Monoclinic Cs2Sc2Co2O7 from first principles

The starting structure is that of Cs2Sb2Al2O7 (P-3m1), with Al replaced by Co, and Sb replaced by Sc.

Method
VASP relaxed the atoms and the lattice in PBE+U, with PBE PAW potentials (O, Sc_sv, Co, Cs_sv), a 520 eV cutoff, Gaussian smearing of 0.05 eV, U = 3.32 eV on Co d and 4×3×2 k-points along the computed cell's own vectors. r2SCAN was run once at that geometry, with no U, from the same starting spins. The spins are collinear and spin–orbit coupling is left out, so no moment has an orbital part. An atom's moment is the part within a sphere round it, so the atoms' moments needn't add up to the cell's. In a test, such moments on V to Ni lay typically 0.2 to 0.4 μB from measured ordered moments. In a test, a search of spin orders like the one below ended with antiparallel spins for three in four known antiferromagnets, and with parallel ones for seven in eight ferromagnets.

Computing times, on virtual CPUs of a shared server
Method | k-points | Work | Runs | Total CPU time
PBE+U (VASP) | 4×3×2 | 1 cell of 26 atoms, relaxed | 41 | 58 h
r2SCAN (VASP) | 4×3×2 | 1 cell of 26 atoms, fixed geometry | 1 | 3.3 h
A total includes any relaxation, mostly from another method's geometry, and further runs for band edges, spin states, other properties or references, whose cells and meshes can differ.

A machine-learned potential finds that the relaxed structure, once disturbed, distorts and gains about 230 meV per atom or more. The PBE+U formation energy is against the pure elements, each relaxed by the same method but with no U on Co. It includes the fitted corrections of Wang et al. (2021) that the Materials Project uses: −0.687 eV for each O and −1.638 eV for each Co. In a test on known compounds, such values lay typically 0.05 eV per atom from measured enthalpies, and over 0.18 in one case of ten. It doesn't show whether the crystal is stable against other compounds.

Structure
The crystal is monoclinic (C2/m). Its 26-atom cell in JSON:
{"lattice_angstrom": [[-5.8883, 0.0, 0.0], [0.0, -0.6501, -9.2872], [0.0, -10.777, -0.7503]], "species": ["O", "O", "O", "O", "O", "O", "O", "O", "O", "O", "O", "O", "O", "O", "Sc", "Sc", "Sc", "Sc", "Co", "Co", "Co", "Co", "Cs", "Cs", "Cs", "Cs"], "fractional": [[0.7524, 0.2819, 0.9174], [0.2524, 0.7181, 0.5826], [0.2476, 0.2819, 0.9174], [0.7476, 0.7181, 0.5826], [0.0, 0.0, 0.0], [0.0, 0.7835, 0.8264], [0.5, 0.2165, 0.6736], [0.2524, 0.2819, 0.4174], [0.7524, 0.7181, 0.0826], [0.7476, 0.2819, 0.4174], [0.2476, 0.7181, 0.0826], [0.5, 0.0, 0.5], [0.5, 0.7835, 0.3264], [0.0, 0.2165, 0.1736], [0.0, 0.8128, 0.6488], [0.5, 0.1872, 0.8512], [0.5, 0.8128, 0.1488], [0.0, 0.1872, 0.3512], [0.0, 0.804, 0.9952], [0.0, 0.196, 0.0048], [0.5, 0.804, 0.4952], [0.5, 0.196, 0.5048], [0.0, 0.3833, 0.6597], [0.5, 0.6167, 0.8403], [0.5, 0.3833, 0.1597], [0.0, 0.6167, 0.3403]]}

Spin moments in μB, in the same order of atoms:
PBE+U: −0.16 −0.16 −0.16 −0.16 0.00 0.13 0.13 0.16 0.16 0.16 0.16 0.00 −0.13 −0.13 −0.02 −0.02 0.02 0.02 2.96 −2.96 −2.96 2.96 0.00 0.00 0.00 0.00
r2SCAN: 0.17 0.17 0.17 0.17 0.00 −0.18 −0.18 −0.17 −0.17 −0.17 −0.17 0.00 0.18 0.18 0.02 0.02 −0.02 −0.02 −2.87 2.87 2.87 −2.87 0.00 0.00 0.00 0.00

Results
Net spin moment of the 26-atom cell: PBE+U gives 0.00 μB, r2SCAN gives 0.02 μB
Formation energy: PBE+U gives −2.121 eV/atom
Volume: PBE+U gives 22.56 Å³ per atom

In PBE+U the state given has antiparallel spins that cancel, and a gap at the computed k-points. Its spins started with sizes of 0.6 μB on Co. The cell was doubled to hold this order. The crystal was first relaxed from a start with parallel spins, and two other patterns of signs were then tried at that geometry. The lower lay 229 meV per atom of Co below the first state, so it was relaxed in its turn and is the one given. The first had parallel spins, with a net moment of 16.00 μB for this cell. An order that wasn't tried may lie lower. The relaxation kept the symmetry of the atoms and their starting spins. Any distortions of under 0.02 Å were then averaged out. The crystal started in the space group P-3m1 and ended in C2/m. That change may belong to this one state at 0 K, and need not be seen in a sample.